Relaxed structures: YTa15Se8

A second Y atom was put on Ta sites at different distances from the first, in Y-doped Ta2Se. All runs used one cell of 24 atoms, in which the atoms and the lattice relaxed.

YTa15Se8 (I4mm), relaxed in r2SCAN+D3(BJ):
{"group": "I4mm", "cell": {"a": 6.758, "c": 19.974}, "sites": [["Se", "2a", 0, 0, 0.1824], ["Se", "2a", 0, 0, 0.6847], ["Se", "4b", 0, 0.5, 0.1811], ["Se", "8c", 0.2498, 0.2498, 0.3182], ["Ta", "2a", 0, 0, 0.3771], ["Ta", "2a", 0, 0, 0.5394], ["Ta", "2a", 0, 0, 0.8776], ["Ta", "4b", 0, 0.5, 0.0381], ["Ta", "4b", 0, 0.5, 0.3789], ["Ta", "8c", 0.2439, 0.2439, 0.623], ["Ta", "8c", 0.2439, 0.2439, 0.46], ["Y", "2a", 0, 0, 0.0379]]}

YTa15Se8 (I4mm), relaxed in rVV10:
{"group": "I4mm", "cell": {"a": 6.854, "c": 20.522}, "sites": [["Se", "2a", 0, 0, 0.1809], ["Se", "2a", 0, 0, 0.6836], ["Se", "4b", 0, 0.5, 0.18], ["Se", "8c", 0.2495, 0.2495, 0.3193], ["Ta", "2a", 0, 0, 0.3797], ["Ta", "2a", 0, 0, 0.5385], ["Ta", "2a", 0, 0, 0.88], ["Ta", "4b", 0, 0.5, 0.0374], ["Ta", "4b", 0, 0.5, 0.3814], ["Ta", "8c", 0.2435, 0.2435, 0.6205], ["Ta", "8c", 0.2443, 0.2443, 0.4607], ["Y", "2a", 0, 0, 0.0377]]}

YTa7Se4 (C2/m), close pair, relaxed in r2SCAN+D3(BJ):
{"group": "C2/m", "cell": {"a": 9.607, "b": 9.65, "c": 11.098, "beta": 115.45}, "sites": [["Se", "4i", 0.0565, 0.5, 0.3629], ["Se", "4i", 0.0612, 0, 0.3714], ["Se", "8j", 0.1931, 0.2503, 0.6367], ["Ta", "4i", 0.0788, 0, 0.9169], ["Ta", "4i", 0.2408, 0, 0.2477], ["Ta", "4i", 0.2418, 0, 0.7465], ["Ta", "8j", 0.0019, 0.243, 0.754], ["Ta", "8j", 0.166, 0.2408, 0.0799], ["Y", "4i", 0.0895, 0.5, 0.9266]]}

YTa7Se4 (C2/m), close pair, relaxed in rVV10:
{"group": "C2/m", "cell": {"a": 9.745, "b": 9.78, "c": 11.36, "beta": 115.21}, "sites": [["Se", "4i", 0.0557, 0.5, 0.8614], ["Se", "4i", 0.06, 0, 0.8695], ["Se", "8j", 0.1941, 0.2504, 0.1384], ["Ta", "4i", 0.08, 0, 0.419], ["Ta", "4i", 0.238, 0, 0.7428], ["Ta", "4i", 0.2444, 0, 0.2514], ["Ta", "8j", 0.0043, 0.2429, 0.2586], ["Ta", "8j", 0.165, 0.2418, 0.5784], ["Y", "4i", 0.0898, 0.5, 0.4258]]}

YTa7Se4 (Amm2), middle pair, relaxed in r2SCAN+D3(BJ):
{"group": "Amm2", "cell": {"a": 3.389, "b": 6.813, "c": 20.129}, "sites": [["Se", "2a", 0, 0, 0.3154], ["Se", "2a", 0, 0, 0.8174], ["Se", "4e", 0.5, 0.2493, 0.1826], ["Ta", "2a", 0, 0, 0.1235], ["Ta", "2a", 0, 0, 0.4607], ["Ta", "2a", 0, 0, 0.6231], ["Ta", "4e", 0.5, 0.2348, 0.5422], ["Ta", "4e", 0.5, 0.2401, 0.3739], ["Y", "2a", 0, 0, 0.9623]]}

YTa7Se4 (Amm2), middle pair, relaxed in rVV10:
{"group": "Amm2", "cell": {"a": 3.435, "b": 6.908, "c": 20.658}, "sites": [["Se", "2a", 0, 0, 0.3163], ["Se", "2a", 0, 0, 0.8188], ["Se", "4e", 0.5, 0.2497, 0.1817], ["Ta", "2a", 0, 0, 0.1212], ["Ta", "2a", 0, 0, 0.4615], ["Ta", "2a", 0, 0, 0.6204], ["Ta", "4e", 0.5, 0.2358, 0.5415], ["Ta", "4e", 0.5, 0.2392, 0.3764], ["Y", "2a", 0, 0, 0.9626]]}

YTa7Se4 (Imm2), far pair, relaxed in r2SCAN+D3(BJ):
{"group": "Imm2", "cell": {"a": 6.829, "b": 6.855, "c": 19.932}, "sites": [["Se", "2a", 0, 0, 0.0678], ["Se", "2a", 0, 0, 0.5652], ["Se", "2b", 0, 0.5, 0.0716], ["Se", "2b", 0, 0.5, 0.567], ["Se", "8e", 0.2351, 0.2659, 0.9313], ["Ta", "2a", 0, 0, 0.3725], ["Ta", "2a", 0, 0, 0.7095], ["Ta", "2a", 0, 0, 0.8714], ["Ta", "2b", 0, 0.5, 0.2119], ["Ta", "2b", 0, 0.5, 0.7099], ["Ta", "2b", 0, 0.5, 0.8676], ["Ta", "8e", 0.2414, 0.2426, 0.7884], ["Ta", "8e", 0.2423, 0.2437, 0.627], ["Y", "2a", 0, 0, 0.2124], ["Y", "2b", 0, 0.5, 0.3863]]}

YTa7Se4 (Imm2), far pair, relaxed in rVV10:
{"group": "Imm2", "cell": {"a": 6.925, "b": 6.946, "c": 20.407}, "sites": [["Se", "2a", 0, 0, 0.0684], ["Se", "2a", 0, 0, 0.5661], ["Se", "2b", 0, 0.5, 0.0717], ["Se", "2b", 0, 0.5, 0.568], ["Se", "8e", 0.2355, 0.2654, 0.9308], ["Ta", "2a", 0, 0, 0.3706], ["Ta", "2a", 0, 0, 0.7103], ["Ta", "2a", 0, 0, 0.8689], ["Ta", "2b", 0, 0.5, 0.2122], ["Ta", "2b", 0, 0.5, 0.7107], ["Ta", "2b", 0, 0.5, 0.866], ["Ta", "8e", 0.2421, 0.2431, 0.7878], ["Ta", "8e", 0.2426, 0.2437, 0.6291], ["Y", "2a", 0, 0, 0.2124], ["Y", "2b", 0, 0.5, 0.3837]]}
